Crystal record: LiHfCu4 (F-43m)

LiHfCu4 was derived from MgZrCu4 (F-43m) by replacing Mg by Li, then replacing Zr by Hf.

How was it computed?
The geometry is from r2SCAN (our DFT code, 500 eV cutoff) under symmetry constraints. Single-point runs followed with RPA@r2SCAN (VASP). Values from the hybrid HSE06 (our DFT code) and PBEsol (our DFT code) follow a separate relaxation.

Computing times, on virtual CPUs of a shared AMD EPYC server
Method | k-points | One run
r2SCAN (our DFT code) | 10×10×10 | 52 s on 1 CPU
r2SCAN (GPAW) | 10×10×10 | not given
PBEsol (our DFT code) | 10×10×10 | 35 s on 1 CPU
LAK (VASP) | 10×10×10 | not given
HSE06 (our DFT code) | 8×8×8 | 52 s on 6 CPUs
RPA@r2SCAN (VASP) | n/a | not given
One run is the wall time to compute the 6-atom cell from scratch, at fixed geometry with those k-points, plus any analysis of its bands, orbitals and charges, which differs between methods. The RPA's time for a cell covers about twenty starts of its program, on the primitive cell and several k-meshes, which count as one run.

The RPA's numerical error is about 5 meV per atom in a crystal with a clear gap and 15 in one without, or at times three times that, so it doesn't resolve smaller differences. HSE06 tends to make a metal's bands too wide and its moments too large, so a GGA is often nearer to measurement. The density of states is a broadened average over interpolated bands, and can be 20% or more from the value at the Fermi level itself.

Where are the atoms?
Cubic, F-43m (No. 216), with a = 6.880 Å
Li 4a (0, 0, 0)
Cu 16e (0.126, 0.126, 0.626)
Hf 4c (1/4, 1/4, 1/4)

What does the calculation predict?
Property | Method and value
Formation energy (eV/atom) | r2SCAN gives −0.093, HSE06 gives −0.038, PBEsol gives −0.101, RPA@r2SCAN gives −0.048
Volume per atom (Å³) | r2SCAN gives 13.57, HSE06 gives 14.02, PBEsol gives 13.38
Bulk modulus (GPa) | HSE06 gives 109, PBEsol gives 130
Density of states at E_F (states/eV per atom) | r2SCAN gives 0.53, HSE06 gives 0.44, PBEsol gives 0.57
Shear modulus (GPa) | HSE06 gives 51, PBEsol gives 59
Debye temperature from elasticity (K) | HSE06 gives 333, PBEsol gives 357
Highest phonon at Γ (cm⁻¹) | r2SCAN gives 362, HSE06 gives 357, PBEsol gives 366

It has no band gap in r2SCAN. It has none in HSE06 either.

What is known of its stability?
At 0 K, r2SCAN finds no imaginary vibration at the zone centre.